Relaxed structures: In4GaAs5

One point defect at a time was put into In4GaAs5: In vacancy (site 3 of 4); Ga-on-In antisite (site 3 of 4); In interstitial. The perfect cell has 30 atoms. Its lattice was held, and the atoms relaxed.

In4GaAs5 (Cm), relaxed in PBE (VASP):
{"group": "Cm", "cell": {"a": 7.48, "b": 4.318, "c": 17.809, "beta": 98.05}, "sites": [["As", "2a", 0.0984, 0.5, 0.7954], ["As", "2a", 0.1971, 0, 0.5914], ["As", "2a", 0.303, 0.5, 0.4087], ["As", "2a", 0.4012, 0, 0.2037], ["As", "2a", 0.4998, 0.5, 0.9995], ["Ga", "2a", 0.1501, 0, 0.4501], ["In", "2a", 0.0479, 0.5, 0.6439], ["In", "2a", 0.2522, 0.5, 0.2568], ["In", "2a", 0.3508, 0, 0.0524], ["In", "2a", 0.4494, 0.5, 0.8481]]}

A neutral In vacancy (site 3 of 4) in In4GaAs5 (Cm), 30-atom cell, spin-polarized, relaxed in PBE (VASP):
29
Lattice="0 7.4798 0 6.4777 -3.7399 0 -2.1592 -1.2466 -17.6334" pbc="T T T"
As 4.314 -4.976 -17.577
As 2.166 -1.255 -17.577
As -0.006 2.49 -17.577
In 2.259 -1.301 -14.85
In -0.09 2.442 -14.852
In 4.322 2.607 -14.85
As 2.163 1.248 -14.011
As 0.003 4.989 -14.011
As 4.324 -2.49 -13.648
In 2.168 1.248 -11.289
In 0.005 4.994 -11.289
As 4.325 -0.255 -10.551
As -0.217 0.133 -10.551
As 2.383 3.869 -10.552
Ga -0.019 0.006 -8.054
Ga 4.315 -0.02 -8.054
Ga 2.167 3.744 -8.058
As 2.15 -1.247 -7.27
As 0 2.493 -7.263
As 4.314 2.486 -7.27
In 2.149 -1.244 -4.571
In 0.005 2.496 -4.563
In 4.315 2.483 -4.571
As 4.312 -2.497 -3.616
As 2.158 1.242 -3.596
As -0.005 4.988 -3.596
In 4.318 -2.494 -0.912
In 2.16 1.246 -0.895
In 0 4.988 -0.895

A neutral Ga-on-In antisite (site 3 of 4) in In4GaAs5 (Cm), 30-atom cell, relaxed in PBE (VASP):
30
Lattice="0 7.4798 0 6.4777 -3.7399 0 -2.1592 -1.2466 -17.6334" pbc="T T T"
As 4.316 -4.975 -17.596
As 2.168 -1.254 -17.596
As -0.007 2.489 -17.596
In 2.182 -1.261 -14.914
In -0.022 2.48 -14.914
In 4.317 2.521 -14.914
As 2.159 1.245 -14.023
As -0.001 4.987 -14.023
As 4.319 -2.493 -13.871
In 2.16 1.247 -11.353
In 0.001 4.987 -11.353
Ga 4.319 -2.493 -11.336
As 4.319 -0.113 -10.485
As -0.097 0.057 -10.485
As 2.258 3.797 -10.486
Ga -0.023 0.014 -7.981
Ga 4.319 -0.027 -7.981
Ga 2.181 3.753 -7.981
As 2.146 -1.239 -7.235
As 0.014 2.501 -7.23
As 4.319 2.478 -7.235
In 2.153 -1.244 -4.546
In 0.006 2.497 -4.538
In 4.318 2.486 -4.546
As 4.315 -2.495 -3.602
As 2.161 1.244 -3.584
As -0.001 4.989 -3.584
In 4.314 -2.496 -0.921
In 2.164 1.244 -0.907
In 0 4.992 -0.907

A neutral In interstitial in In4GaAs5 (Cm), 30-atom cell, relaxed in PBE (VASP):
31
Lattice="0 7.4798 0 6.4777 -3.7399 0 -2.1592 -1.2466 -17.6334" pbc="T T T"
As 2.161 -1.231 -17.583
As -0.005 2.49 -17.582
As -2.145 6.227 -17.583
In 2.147 -1.235 -14.931
In -0.002 2.492 -14.928
In 4.322 2.477 -14.931
As 4.311 -2.497 -14.072
As 2.157 1.251 -14.028
As 0.003 4.982 -14.028
In 4.331 -2.486 -11.438
In 2.167 1.247 -11.375
In 0.004 4.993 -11.375
As -0.007 0.017 -10.508
As 4.329 -0.014 -10.508
As 2.184 3.754 -10.52
Ga 2.175 3.749 -8.063
Ga -0.034 0.008 -8.036
Ga 4.308 -0.034 -8.036
As 2.023 -1.195 -7.257
As 4.295 2.35 -7.257
As 0.15 2.58 -7.249
In 4.335 -2.484 -6.314
In 2.078 -1.215 -4.476
In 4.306 2.407 -4.476
In 0.078 2.539 -4.471
As 4.318 -2.493 -3.48
As 2.154 1.237 -3.51
As -0.011 4.987 -3.51
In 4.321 -2.492 -0.785
In 2.161 1.248 -0.837
In 0.002 4.987 -0.837
